FeNi2Al3 (P-3m1)

FeNi2Al3 was modelled from FeAl (Pm-3m) by replacing 66.7% of the Fe by Ni in an ordered pattern.

Structure relaxed by PBEsol in the program VASP.

Computing times, on virtual CPUs of a shared server
Method | k-points | One run
PBEsol (VASP) | 12×12×8 | 2.3 min on 1 CPU
One run is the wall time to compute the 6-atom cell from scratch, at fixed geometry with those k-points, plus any analysis of its bands, orbitals and charges, which differs between methods.

The properties listed below are for a state with no moment on Fe or Ni. The plasma energy is the unscreened one, from the bands' slopes on the Fermi surface, which was sampled on a fine grid of its own, and not on the k-mesh. It is not the plasmon's energy, which is shifted by transitions between bands. Among metals that have been measured, Drude fits to optical data mostly come within 10% of such values for simple and noble metals. They are up to about 40% lower for transition metals and their compounds, and lower still for strongly correlated ones. The mean over directions is a root mean square. The product ρλ of resistivity and mean free path follows from the Fermi surface alone, which was sampled on a fine grid of its own, and not on the k-mesh. It assumes one mean free path λ for all electrons, and gives neither ρ nor λ by itself. The smaller it is, the less resistivity a thin film's or wire's surfaces add. As a guide to real films it is rough: among metals that have been measured, fits to resistivity against thickness match it for some, and are larger for most, at times tenfold. The mean over directions is a harmonic one.

Property | PBEsol
Formation energy (eV/atom) | −0.569
Volume per atom (Å³) | 11.61
Drude plasma energy (mean over directions), in eV | 4.53
Resistivity times mean free path, ρλ (mean over directions), in 10⁻¹⁶ Ω m² | 10.58

It has no band gap in PBEsol, and the states at the Fermi level are mainly Fe d and Ni d.

At 0 K, PBEsol finds no imaginary vibration at the zone centre. Its PBEsol energy of mixing from FeAl and NiAl in the Pm-3m structure is +8 meV/atom.

The crystal is trigonal (P-3m1). Its primitive cell in extended XYZ format, in Å:
6
Lattice="2.8525 0 2.8525 0 2.8525 2.8525 -2.8546 -2.8546 2.8546" pbc="T T T"
Al 0 0 0
Al -0.005 -0.005 2.857
Al 0.003 0.003 5.702
Ni -1.41 -1.41 4.263
Ni 1.408 1.408 4.297
Fe -1.427 -1.427 1.427